Relaxed structures: LuPd2Sn

In LuPd2Sn, every Pd atom was replaced by Ni or Ru. Each began in the structure of LuPd2Sn, and the atoms and the lattice relaxed within its symmetry.

LuRu2Sn (Fm-3m), relaxed in PBEsol (VASP):
{"group": "Fm-3m", "cell": {"a": 6.461}, "sites": [["Lu", "4b", 0, 0, 0.5], ["Ru", "8c", 0.25, 0.25, 0.25], ["Sn", "4a", 0, 0, 0]]}

LuRu2Sn (Fm-3m), relaxed in LDA (GPAW):
{"group": "Fm-3m", "cell": {"a": 6.399}, "sites": [["Lu", "4b", 0, 0, 0.5], ["Ru", "8c", 0.25, 0.25, 0.25], ["Sn", "4a", 0, 0, 0]]}

LuRu2Sn (Fm-3m), relaxed in r2SCAN (VASP):
{"group": "Fm-3m", "cell": {"a": 6.508}, "sites": [["Lu", "4b", 0, 0, 0.5], ["Ru", "8c", 0.25, 0.25, 0.25], ["Sn", "4a", 0, 0, 0]]}

LuNi2Sn (Fm-3m), held on the lattice of LuPd2Sn, spin-polarized, relaxed in PBEsol (VASP):
{"group": "Fm-3m", "cell": {"a": 6.622}, "sites": [["Lu", "4b", 0, 0, 0.5], ["Ni", "8c", 0.25, 0.25, 0.25], ["Sn", "4a", 0, 0, 0]]}

LuNi2Sn (Fm-3m), held on the lattice of LuPd2Sn, spin-polarized, relaxed in LDA (GPAW):
{"group": "Fm-3m", "cell": {"a": 6.554}, "sites": [["Lu", "4b", 0, 0, 0.5], ["Ni", "8c", 0.25, 0.25, 0.25], ["Sn", "4a", 0, 0, 0]]}
